Relaxed structures: CsK3S2

The K and Cs atoms of CsK3S2 were arranged in different patterns on the sites that they share. All patterns used one cell of 12 atoms with 8 of these sites, and the atoms and the lattice relaxed.

CsK3S2 (I-42d), relaxed in PBEsol (GPAW):
{"group": "I-42d", "cell": {"a": 7.524, "c": 15.027}, "sites": [["Cs", "4b", 0, 0, 0.5], ["K", "4a", 0, 0, 0], ["K", "8c", 0, 0, 0.25], ["S", "8d", 0.2301, 0.25, 0.125]]}

CsK3S2 (I-42d), relaxed in r2SCAN (VASP):
{"group": "I-42d", "cell": {"a": 7.629, "c": 15.228}, "sites": [["Cs", "4b", 0, 0, 0.5], ["K", "4a", 0, 0, 0], ["K", "8c", 0, 0, 0.2502], ["S", "8d", 0.2283, 0.25, 0.125]]}

CsK3S2 (Fmmm), relaxed in PBEsol (GPAW):
{"group": "Fmmm", "cell": {"a": 10.591, "b": 10.658, "c": 15.071}, "sites": [["Cs", "8i", 0, 0, 0.379], ["K", "8i", 0, 0, 0.1266], ["K", "16j", 0.25, 0.25, 0.125], ["S", "8d", 0.25, 0, 0.25], ["S", "8h", 0, 0.2318, 0]]}

CsK3S2 (Fmmm), relaxed in r2SCAN (VASP):
{"group": "Fmmm", "cell": {"a": 10.734, "b": 10.803, "c": 15.3}, "sites": [["Cs", "8i", 0, 0, 0.379], ["K", "8i", 0, 0, 0.1268], ["K", "16j", 0.25, 0.25, 0.1249], ["S", "8d", 0.25, 0, 0.25], ["S", "8h", 0, 0.2304, 0]]}

CsK3S2 (Ibam), relaxed in PBEsol (GPAW):
{"group": "Ibam", "cell": {"a": 7.504, "b": 14.993, "c": 7.512}, "sites": [["Cs", "4b", 0, 0.5, 0.25], ["K", "4a", 0, 0, 0.25], ["K", "8g", 0, 0.2513, 0.25], ["S", "8j", 0.2321, 0.1312, 0]]}

CsK3S2 (Ibam), relaxed in r2SCAN (VASP):
{"group": "Ibam", "cell": {"a": 7.603, "b": 15.184, "c": 7.631}, "sites": [["Cs", "4b", 0, 0.5, 0.25], ["K", "4a", 0, 0, 0.25], ["K", "8g", 0, 0.2517, 0.25], ["S", "8j", 0.2304, 0.1317, 0]]}
